Relaxed structures: RhAuPb4

Biaxial strain was applied to RhAuPb4 in the (001) plane. Positive strain is tensile. The atoms and the rest of the lattice relaxed, so that the only stress is the imposed one.

RhAuPb4 (I422), relaxed in PBE (Quantum ESPRESSO):
{"group": "I422", "cell": {"a": 7.114, "c": 5.858}, "sites": [["Au", "2a", 0, 0, 0], ["Pb", "8j", 0.1606, 0.3394, 0.75], ["Rh", "2b", 0, 0, 0.5]]}

RhAuPb4 (I422), -1% biaxial strain in the (001) plane, relaxed in PBE (Quantum ESPRESSO):
{"group": "I422", "cell": {"a": 7.043, "c": 5.916}, "sites": [["Au", "2a", 0, 0, 0], ["Pb", "8j", 0.1609, 0.3391, 0.75], ["Rh", "2b", 0, 0, 0.5]]}

RhAuPb4 (I422), +1% biaxial strain in the (001) plane, relaxed in PBE (Quantum ESPRESSO):
{"group": "I422", "cell": {"a": 7.185, "c": 5.807}, "sites": [["Au", "2a", 0, 0, 0], ["Pb", "8j", 0.1603, 0.3397, 0.75], ["Rh", "2b", 0, 0, 0.5]]}

RhAuPb4 (I422), +2% biaxial strain in the (001) plane, relaxed in PBE (Quantum ESPRESSO):
{"group": "I422", "cell": {"a": 7.256, "c": 5.76}, "sites": [["Au", "2a", 0, 0, 0], ["Pb", "8j", 0.1602, 0.3398, 0.75], ["Rh", "2b", 0, 0, 0.5]]}

RhAuPb4 (I422), +2% biaxial strain in the (001) plane, other dimensions held, relaxed in PBE (Quantum ESPRESSO):
{"group": "I422", "cell": {"a": 7.256, "c": 5.858}, "sites": [["Au", "2a", 0, 0, 0], ["Pb", "8j", 0.161, 0.339, 0.75], ["Rh", "2b", 0, 0, 0.5]]}
